Computed properties of LiIr6P4 (P-6m2)

LiIr6P4 was derived from LiCo6P4 (P-6m2) by replacing Co by Ir.

Quantum ESPRESSO relaxed the cell in PBE, with GBRV 1.5 ultrasoft PBE pseudopotentials, cutoffs of 45 Ry for the orbitals and 360 Ry for the density, and Gaussian smearing of 0.1 eV. A copy was also relaxed with the machine-learned potential SevenNet-0, r2SCAN (VASP) and LDA (VASP).

Computing times, on virtual CPUs of a shared server
Method | k-points | One run
PBE (Quantum ESPRESSO) | 5×5×9 | 1.8 min on 6 CPUs
LDA (VASP) | 5×5×9 | not given
r2SCAN (VASP) | 5×5×9 | not given
SevenNet-0 | n/a | under 1 s on 1 CPU
One run is the wall time to compute the 11-atom cell from scratch, at fixed geometry with those k-points, plus any analysis of its bands, orbitals and charges, which differs between methods.

A machine-learned potential finds that this structure, once disturbed, distorts and gains at least 15 meV per atom. The density of states is a broadened average over interpolated bands, and can be 20% or more from the value at the Fermi level itself. The formation energy's elemental references include orthorhombic P.

Property | Method and value
Formation energy (eV/atom) | PBE gives −0.451, SevenNet-0 gives −0.501, r2SCAN gives −0.498, LDA gives −0.484
Volume per atom (Å³) | PBE gives 14.22, SevenNet-0 gives 14.36, r2SCAN gives 14.02, LDA gives 13.77
Density of states within 0.4 eV of E_F (states/eV per atom) | PBE gives 0.40, r2SCAN gives 0.37, LDA gives 0.38
Highest phonon at Γ (cm⁻¹) | SevenNet-0 gives 358

It has no band gap in PBE, and the states at the Fermi level are mainly Ir d. Local-orbital PBE in the program SIESTA disagrees on the highest TO phonon at Γ, giving 468 cm⁻¹.

At 0 K, local-orbital PBE in the program SIESTA finds it unstable, with imaginary vibration at the zone centre (down to 56i cm⁻¹).

Hexagonal, P-6m2 (No. 187), with a = 7.017 Å, c = 3.667 Å
Li 1e (2/3, 1/3, 0)
P 3k (0.0326, 0.5163, 1/2), 1a (0, 0, 0)
Ir 3k (0.2780, 0.1390, 1/2), 3j (0.2005, 0.4011, 0)